Relaxed structures: InVO4

Shear strain was applied to InVO4 between [010] and [001]. The strain is the decrease of the right angle between them, in hundredths of a radian. Only the atoms relaxed in the strained cells.

InVO4 (Cmcm), relaxed in SCAN+rVV10 (VASP):
{"group": "Cmcm", "cell": {"a": 5.748, "b": 8.418, "c": 6.625}, "sites": [["In", "4a", 0, 0, 0], ["O", "8f", 0, 0.2506, 0.543], ["O", "8g", 0.2428, 0.0212, 0.25], ["V", "4c", 0, 0.3629, 0.75]]}

InVO4 (Cmcm), +0.75% shear strain between [010] and [001], relaxed in HSE06 (our DFT code):
{"group": "C2/m", "cell": {"a": 8.582, "b": 5.72, "c": 6.661, "beta": 90.43}, "sites": [["In", "2a", 0, 0, 0], ["In", "2c", 0, 0, 0.5], ["O", "4i", 0.2456, 0, 0.0489], ["O", "4i", 0.2462, 0, 0.4501], ["O", "8j", 0.0286, 0.2432, 0.7497], ["V", "4i", 0.1428, 0.5, 0.7497]]}

InVO4 (Cmcm), +0.75% shear strain between [010] and [001], relaxed in PBEsol (our DFT code):
{"group": "C2/m", "cell": {"a": 8.548, "b": 5.736, "c": 6.642, "beta": 90.43}, "sites": [["In", "2a", 0, 0, 0], ["In", "2c", 0, 0, 0.5], ["O", "4i", 0.247, 0, 0.0452], ["O", "4i", 0.2475, 0, 0.4536], ["O", "8j", 0.0254, 0.2431, 0.7497], ["V", "4i", 0.1409, 0.5, 0.7497]]}

InVO4 (Cmcm), +0.75% shear strain between [010] and [001], relaxed in r2SCAN (our DFT code):
{"group": "C2/m", "cell": {"a": 8.523, "b": 5.745, "c": 6.645, "beta": 90.43}, "sites": [["In", "2a", 0, 0, 0], ["In", "2c", 0, 0, 0.5], ["O", "4i", 0.2477, 0, 0.0452], ["O", "4i", 0.2482, 0, 0.4536], ["O", "8j", 0.0248, 0.2431, 0.7497], ["V", "4i", 0.1401, 0.5, 0.7497]]}

InVO4 (Cmcm), +0.75% shear strain between [010] and [001], relaxed in r2SCAN+rVV10 (our DFT code):
{"group": "C2/m", "cell": {"a": 8.435, "b": 5.743, "c": 6.609, "beta": 90.43}, "sites": [["In", "2a", 0, 0, 0], ["In", "2c", 0, 0, 0.5], ["O", "4i", 0.2492, 0.5, 0.5443], ["O", "4i", 0.2497, 0.5, 0.9571], ["O", "8j", 0.0215, 0.2432, 0.7497], ["V", "4i", 0.1375, 0.5, 0.7498]]}

InVO4 (Cmcm), +0.75% shear strain between [010] and [001], relaxed in SCAN+rVV10 (VASP):
{"group": "C2/m", "cell": {"a": 8.417, "b": 5.748, "c": 6.625, "beta": 90.43}, "sites": [["In", "2a", 0, 0, 0], ["In", "2c", 0, 0, 0.5], ["O", "4i", 0.2491, 0.5, 0.5434], ["O", "4i", 0.2496, 0.5, 0.9573], ["O", "8j", 0.0212, 0.2428, 0.7497], ["V", "4i", 0.137, 0.5, 0.7495]]}

InVO4 (Cmcm), +1.5% shear strain between [010] and [001], relaxed in HSE06 (our DFT code):
{"group": "C2/m", "cell": {"a": 8.582, "b": 5.72, "c": 6.661, "beta": 90.86}, "sites": [["In", "2a", 0, 0, 0], ["In", "2c", 0, 0, 0.5], ["O", "4i", 0.2453, 0, 0.0483], ["O", "4i", 0.2465, 0, 0.4496], ["O", "8j", 0.0286, 0.2432, 0.7493], ["V", "4i", 0.1428, 0.5, 0.7493]]}

InVO4 (Cmcm), +1.5% shear strain between [010] and [001], relaxed in PBEsol (our DFT code):
{"group": "C2/m", "cell": {"a": 8.548, "b": 5.736, "c": 6.643, "beta": 90.86}, "sites": [["In", "2a", 0, 0, 0], ["In", "2c", 0, 0, 0.5], ["O", "4i", 0.2468, 0, 0.0446], ["O", "4i", 0.2478, 0, 0.453], ["O", "8j", 0.0253, 0.2431, 0.7494], ["V", "4i", 0.1409, 0.5, 0.7494]]}

InVO4 (Cmcm), +1.5% shear strain between [010] and [001], relaxed in r2SCAN (our DFT code):
{"group": "C2/m", "cell": {"a": 8.524, "b": 5.745, "c": 6.645, "beta": 90.86}, "sites": [["In", "2a", 0, 0, 0], ["In", "2c", 0, 0, 0.5], ["O", "4i", 0.2475, 0, 0.0446], ["O", "4i", 0.2485, 0, 0.453], ["O", "8j", 0.0248, 0.2431, 0.7494], ["V", "4i", 0.1401, 0.5, 0.7494]]}

InVO4 (Cmcm), +1.5% shear strain between [010] and [001], relaxed in r2SCAN+rVV10 (our DFT code):
{"group": "C2/m", "cell": {"a": 8.435, "b": 5.743, "c": 6.609, "beta": 90.86}, "sites": [["In", "2a", 0, 0, 0], ["In", "2c", 0, 0, 0.5], ["O", "4i", 0.249, 0.5, 0.545], ["O", "4i", 0.2499, 0.5, 0.9578], ["O", "8j", 0.0215, 0.2432, 0.7495], ["V", "4i", 0.1375, 0.5, 0.7496]]}

InVO4 (Cmcm), +1.5% shear strain between [010] and [001], relaxed in SCAN+rVV10 (VASP):
{"group": "C2/m", "cell": {"a": 8.417, "b": 5.748, "c": 6.625, "beta": 90.86}, "sites": [["In", "2a", 0, 0, 0], ["In", "2c", 0, 0, 0.5], ["O", "4i", 0.2487, 0.5, 0.543], ["O", "4i", 0.2499, 0, 0.043], ["O", "8j", 0.0212, 0.2428, 0.7492], ["V", "4i", 0.1371, 0.5, 0.7484]]}

InVO4 (Cmcm), +2.25% shear strain between [010] and [001], relaxed in HSE06 (our DFT code):
{"group": "C2/m", "cell": {"a": 8.582, "b": 5.72, "c": 6.661, "beta": 91.29}, "sites": [["In", "2a", 0, 0, 0], ["In", "2c", 0, 0, 0.5], ["O", "4i", 0.245, 0, 0.0478], ["O", "4i", 0.2468, 0, 0.4491], ["O", "8j", 0.0285, 0.2432, 0.749], ["V", "4i", 0.1428, 0.5, 0.749]]}

InVO4 (Cmcm), +2.25% shear strain between [010] and [001], relaxed in PBEsol (our DFT code):
{"group": "C2/m", "cell": {"a": 8.549, "b": 5.736, "c": 6.643, "beta": 91.29}, "sites": [["In", "2a", 0, 0, 0], ["In", "2c", 0, 0, 0.5], ["O", "4i", 0.2466, 0, 0.044], ["O", "4i", 0.248, 0, 0.4523], ["O", "8j", 0.0253, 0.2431, 0.7491], ["V", "4i", 0.1408, 0.5, 0.7492]]}

InVO4 (Cmcm), +2.25% shear strain between [010] and [001], relaxed in r2SCAN (our DFT code):
{"group": "C2/m", "cell": {"a": 8.524, "b": 5.745, "c": 6.645, "beta": 91.29}, "sites": [["In", "2a", 0, 0, 0], ["In", "2c", 0, 0, 0.5], ["O", "4i", 0.2473, 0, 0.0439], ["O", "4i", 0.2488, 0, 0.4524], ["O", "8j", 0.0248, 0.2431, 0.7491], ["V", "4i", 0.1401, 0.5, 0.7492]]}

InVO4 (Cmcm), +2.25% shear strain between [010] and [001], relaxed in r2SCAN+rVV10 (our DFT code):
{"group": "C2/m", "cell": {"a": 8.435, "b": 5.743, "c": 6.609, "beta": 91.29}, "sites": [["In", "2a", 0, 0, 0], ["In", "2c", 0, 0, 0.5], ["O", "4i", 0.2488, 0.5, 0.5457], ["O", "4i", 0.2499, 0, 0.0415], ["O", "8j", 0.0215, 0.2432, 0.7492], ["V", "4i", 0.1375, 0.5, 0.7494]]}

InVO4 (Cmcm), +2.25% shear strain between [010] and [001], relaxed in SCAN+rVV10 (VASP):
{"group": "C2/m", "cell": {"a": 8.418, "b": 5.748, "c": 6.626, "beta": 91.29}, "sites": [["In", "2a", 0, 0, 0], ["In", "2c", 0, 0, 0.5], ["O", "4i", 0.2485, 0.5, 0.5437], ["O", "4i", 0.2496, 0, 0.0423], ["O", "8j", 0.0212, 0.2428, 0.7489], ["V", "4i", 0.1371, 0.5, 0.7482]]}

InVO4 (Cmcm), +2.25% shear strain between [010] and [001], relaxed in BLYP (SIESTA):
{"group": "C2/m", "cell": {"a": 8.858, "b": 5.858, "c": 6.876, "beta": 91.29}, "sites": [["In", "2a", 0, 0, 0], ["In", "2c", 0, 0, 0.5], ["O", "4i", 0.2445, 0, 0.0481], ["O", "4i", 0.2464, 0, 0.4488], ["O", "8j", 0.0295, 0.2444, 0.7488], ["V", "4i", 0.1445, 0.5, 0.749]]}
